Relaxed structures: Bi2Sb2SeTe5

One point defect at a time was put into a sheet of Bi2Sb2SeTe5: Bi vacancy; Te-on-Bi antisite; Te vacancy (next to 2 Bi and 1 Sb). The perfect cell has 20 atoms. Its lattice was held, and the atoms relaxed.

A sheet of Bi2Sb2SeTe5, relaxed in PBEsol (VASP):
20
Lattice="0 -8.4975 0 7.3697 4.2488 0 0 0 20.4693" pbc="T T F"
Te 4.805 -4.249 6.503
Te 4.805 0 6.503
Te 1.318 -6.373 6.702
Te 1.318 -2.124 6.702
Bi 6.068 -2.124 8.259
Bi 6.068 2.124 8.259
Sb 2.519 -4.249 8.408
Sb 2.519 0 8.408
Te 0 -4.249 10.235
Se 3.685 -2.124 10.235
Te 0 0 10.235
Se 3.685 2.124 10.235
Sb 4.85 -4.249 12.061
Sb 4.85 0 12.061
Bi 1.301 -6.373 12.211
Bi 1.301 -2.124 12.211
Te 6.052 -2.124 13.767
Te 6.052 2.124 13.767
Te 2.565 -4.249 13.966
Te 2.565 0 13.966

A neutral Bi vacancy in a sheet of Bi2Sb2SeTe5, 20-atom cell, relaxed in PBEsol (VASP):
19
Lattice="0 -8.4975 0 7.3697 4.2488 0 0 0 20.4693" pbc="T T F"
Te 5.014 -4.316 6.597
Te 5.014 0.067 6.597
Te 1.458 -6.373 6.718
Te 1.487 -2.124 6.698
Bi 6.172 -2.124 8.249
Sb 2.643 -4.232 8.395
Sb 2.643 -0.017 8.395
Bi 6.305 2.124 8.506
Se 3.871 2.124 10.122
Se 3.774 -2.124 10.178
Te 0.203 -4.36 10.394
Te 0.203 0.111 10.394
Sb 4.758 -4.324 12.014
Sb 4.758 0.075 12.014
Bi 1.309 -2.124 12.106
Te 2.469 -4.937 13.686
Te 2.469 0.688 13.686
Te 6.118 2.124 13.705
Te 4.362 -2.124 14.002

A neutral Te-on-Bi antisite in a sheet of Bi2Sb2SeTe5, 20-atom cell, spin-polarized, relaxed in PBEsol (VASP):
20
Lattice="0 -8.4975 0 7.3697 4.2488 0 0 0 20.4693" pbc="T T F"
Te 4.859 -4.302 6.529
Te 4.859 0.053 6.529
Te 1.317 -6.373 6.672
Te 1.345 -2.124 6.711
Bi 6.077 -2.124 8.201
Sb 2.555 -4.257 8.36
Sb 2.555 0.009 8.36
Bi 6.129 2.124 8.408
Se 3.692 -2.124 10.175
Se 3.718 2.124 10.178
Te 0.059 -8.395 10.302
Te 0.059 -4.352 10.302
Sb 4.842 -4.279 11.933
Sb 4.842 0.03 11.933
Bi 1.274 -2.124 12.088
Te 1.233 -6.373 12.632
Te 6.061 2.124 13.688
Te 5.607 -2.124 13.818
Te 2.622 -4.235 13.937
Te 2.622 -0.014 13.937

A neutral Te vacancy (next to 2 Bi and 1 Sb) in a sheet of Bi2Sb2SeTe5, 20-atom cell, relaxed in PBEsol (VASP):
19
Lattice="0 -8.4975 0 7.3697 4.2488 0 0 0 20.4693" pbc="T T F"
Te 4.744 0 6.501
Te 4.806 -4.249 6.562
Te 1.332 -6.382 6.711
Te 1.332 -2.115 6.711
Bi 6.088 -2.082 8.238
Bi 6.088 2.082 8.238
Sb 2.508 -4.249 8.404
Sb 2.508 0 8.465
Te 7.326 -4.249 10.21
Se 3.685 -2.11 10.212
Se 3.685 2.11 10.212
Te 0.009 -4.249 10.364
Sb 4.767 0 12.015
Sb 4.845 -4.249 12.149
Bi 1.377 -6.513 12.168
Bi 1.377 -1.984 12.168
Te 6.08 -2.112 13.72
Te 6.08 2.112 13.72
Te 2.51 -4.249 13.912
